Computed properties of ReFe3N (Pm-3m)

This crystal was built from MnFe3N (Pm-3m; itself made from Fe4N by substitution) by replacing Mn by Ti, then replacing Ti by Re.

How was it computed?
The geometry is from PBEsol (GPAW, 850 eV cutoff) under symmetry constraints. Single-point runs followed with rSCAN (VASP) and all-electron LDA (FLEUR). Values from the machine-learned potential MACE-MPA-0 follow a separate relaxation.

Computing times, on virtual CPUs of a shared server
Method | k-points | One run
PBEsol (GPAW) | 10×10×10 | 2.4 min on 6 CPUs
LDA (FLEUR) | 10×10×10 | not given
rSCAN (VASP) | 10×10×10 | not given
MACE-MPA-0 | n/a | under 1 s on 1 CPU
One run is the wall time to compute the 5-atom cell from scratch, at fixed geometry with those k-points, plus any analysis of its bands, orbitals and charges, which differs between methods.

A machine-learned potential finds that this structure, once disturbed, distorts and gains at least 19 meV per atom. The density of states is a broadened average over interpolated bands, and can be 20% or more from the value at the Fermi level itself. The spins were started parallel, and another order may lie lower.

What does the calculation predict?
Property | Method and value
Formation energy (eV/atom) | PBEsol gives 0.147, MACE-MPA-0 gives 0.114
Spin moment per atom (μB) | PBEsol gives 0.90, rSCAN gives 1.34, LDA gives 0.64
Volume per atom (Å³) | PBEsol gives 10.49, MACE-MPA-0 gives 10.60
Bulk modulus (GPa) | MACE-MPA-0 gives 194
Density of states at E_F (states/eV per atom) | PBEsol gives 1.43, rSCAN gives 0.79, LDA gives 1.57

It has no band gap in PBEsol, and the states at the Fermi level are mainly Fe d and Re d. In VASP, PBEsol gives a formation energy of 0.103 eV/atom.

What is known of its stability?
At 0 K, MACE-MPA-0 finds it unstable, with imaginary vibration in a supercell of 40 atoms (down to 60i cm⁻¹). In PBEsol it is unstable against its elements.

Where are the atoms?
The crystal is cubic, Pm-3m (No. 221), with a = 3.743 Å. Its sites are N 1b (1/2, 1/2, 1/2); Re 1a (0, 0, 0); Fe 3c (0, 1/2, 1/2).